Monoclinic AlBiS2 from first principles

The starting structure is a calculated one from the Alexandria database (agm003033910).

How was it computed?
Our DFT code relaxed the cell in r2SCAN, with our DFT code's soft PAW datasets, plane waves to 500 eV, Gaussian smearing of 0.1 eV. A copy was also relaxed with PBEsol (our DFT code) and the machine-learned potential MACE-MPA-0.

Computing times, on virtual CPUs of a shared AMD EPYC server
Method | k-points | One run
r2SCAN (our DFT code) | 10×6×10 | 1.9 min on 1 CPU
PBEsol (our DFT code) | 10×6×10 | 76 s on 1 CPU
SCAN+rVV10 (VASP) | 10×6×10 | not given
r2SCAN (our DFT code, second run) | 10×6×10 | 88 s on 1 CPU
HSE06 (our DFT code) | 8×5×8 | 45 s on 6 CPUs
MACE-MPA-0 | n/a | under 1 s on 1 CPU
One run is the wall time to compute the 8-atom cell from scratch, at fixed geometry with those k-points, plus any analysis of its bands, orbitals and charges, which differs between methods.

The formation energy's elemental references include the S8 molecule. The density of states is a broadened average over interpolated bands, and can be 20% or more from the value at the Fermi level itself.

Where are the atoms?
data_AlBiS2
_symmetry_space_group_name_H-M 'C2/c'
_symmetry_Int_Tables_number 15
_cell_length_a 16.513
_cell_length_b 3.518
_cell_length_c 6.122
_cell_angle_alpha 90
_cell_angle_beta 97.38
_cell_angle_gamma 90
loop_
_atom_site_label
_atom_site_fract_x
_atom_site_fract_y
_atom_site_fract_z
Al1 0.25 0.25 0
S1 0.1707 0.2447 0.3058
Bi1 0 0.2029 0.25

What is known of its stability?
At 0 K, r2SCAN finds no imaginary vibration at the zone centre, though MACE-MPA-0 finds it unstable, with imaginary vibration at the zone centre (down to 63i cm⁻¹).

What does the calculation predict?
Method | Formation energy (eV/atom) | Volume per atom (Å³) | Density of states within 0.4 eV of E_F (states/eV per atom)
r2SCAN | −0.894 | 22.04 | 0.10
PBEsol | −0.818 | 21.62 | 0.11
MACE-MPA-0 | −0.755 | 22.34 | n/a

It has no band gap in r2SCAN, and the states at the Fermi level are mainly Bi p. It has none in HSE06 either.